Trigonal Zr3Nb3Hg2 from first principles

This crystal was modelled from Zr3Au (Pm-3n) by replacing Au by Hg, then making a 3 + 3 superlattice of Zr and Nb (111) planes.

How was it computed?
PBEsol: plane-wave DFT (Quantum ESPRESSO), gave the structure
SevenNet-0: machine-learned potential, relaxed for itself

Computing times, on virtual CPUs of a shared server
Method | k-points | One run
PBEsol (Quantum ESPRESSO) | 5×5×4 | 5.9 min on 16 CPUs
SevenNet-0 | n/a | under 1 s on 1 CPU
One run is the wall time to compute the 24-atom cell from scratch, at fixed geometry with those k-points, plus any analysis of its bands, orbitals and charges, which differs between methods.

The density of states is a broadened average over interpolated bands, and can be 20% or more from the value at the Fermi level itself.

Where are the atoms?
data_Zr3Nb3Hg2
_symmetry_space_group_name_H-M 'P321'
_symmetry_Int_Tables_number 150
_cell_length_a 7.592
_cell_length_b 7.592
_cell_length_c 9.338
_cell_angle_alpha 90
_cell_angle_beta 90
_cell_angle_gamma 120
loop_
_atom_site_label
_atom_site_fract_x
_atom_site_fract_y
_atom_site_fract_z
Nb1 0.4192 0.3316 0.3469
Zr1 0 0.7515 0
Zr2 0.0771 0.4132 0.1775
Nb2 0 0.2513 0.5
Hg1 0 0 0.2559
Hg2 0.3333 0.6667 0.415
Hg3 0.6667 0.3333 0.0862

What does the calculation predict?
Method | Formation energy (eV/atom) | Volume per atom (Å³) | Bulk modulus (GPa) | Density of states within 0.4 eV of E_F (states/eV per atom)
PBEsol | −0.092 | 19.42 | n/a | 1.02
SevenNet-0 | 0.041 | 20.37 | 111 | n/a

It has no band gap in PBEsol, and the states at the Fermi level are mainly Nb d and Zr d.

What is known of its stability?
At 0 K, SevenNet-0 finds no imaginary vibration at the zone centre.